Relaxed structures: InGaP2

Biaxial strain was applied to InGaP2 in the (0001) plane. Positive strain is tensile. Indices refer to the conventional cell of the ordered crystal (R3m). On the cubic axes of the simpler crystal in which Ga and In aren't told apart, (0001) is of the type {111}. The atoms and the rest of the lattice relaxed, so that the only stress is the imposed one.

InGaP2 (R3m), -2% biaxial strain in the (0001) plane, relaxed in PBE (VASP):
{"group": "R3m", "cell": {"a": 3.972, "c": 20.127}, "sites": [["Ga", "3a", 0, 0, 0.9993], ["In", "3a", 0, 0, 0.4985], ["P", "3a", 0, 0, 0.3708], ["P", "3a", 0, 0, 0.8814]]}

InGaP2 (R3m), -1% biaxial strain in the (0001) plane, relaxed in PBE (VASP):
{"group": "R3m", "cell": {"a": 4.013, "c": 20.026}, "sites": [["Ga", "3a", 0, 0, 0.9996], ["In", "3a", 0, 0, 0.499], ["P", "3a", 0, 0, 0.3705], ["P", "3a", 0, 0, 0.881]]}

InGaP2 (R3m), +1% biaxial strain in the (0001) plane, relaxed in PBE (VASP):
{"group": "R3m", "cell": {"a": 4.094, "c": 19.832}, "sites": [["Ga", "3a", 0, 0, 0], ["In", "3a", 0, 0, 0.5], ["P", "3a", 0, 0, 0.37], ["P", "3a", 0, 0, 0.88]]}

InGaP2 (R3m), +2% biaxial strain in the (0001) plane, relaxed in PBE (VASP):
{"group": "R3m", "cell": {"a": 4.134, "c": 19.74}, "sites": [["Ga", "3a", 0, 0, 0.9998], ["In", "3a", 0, 0, 0.4995], ["P", "3a", 0, 0, 0.1204], ["P", "3a", 0, 0, 0.6302]]}

InGaP2 (R3m), +2% biaxial strain in the (0001) plane, other dimensions held, relaxed in PBE (VASP):
{"group": "R3m", "cell": {"a": 4.134, "c": 19.928}, "sites": [["Ga", "3a", 0, 0, 0.0001], ["In", "3a", 0, 0, 0.4997], ["P", "3a", 0, 0, 0.1202], ["P", "3a", 0, 0, 0.63]]}
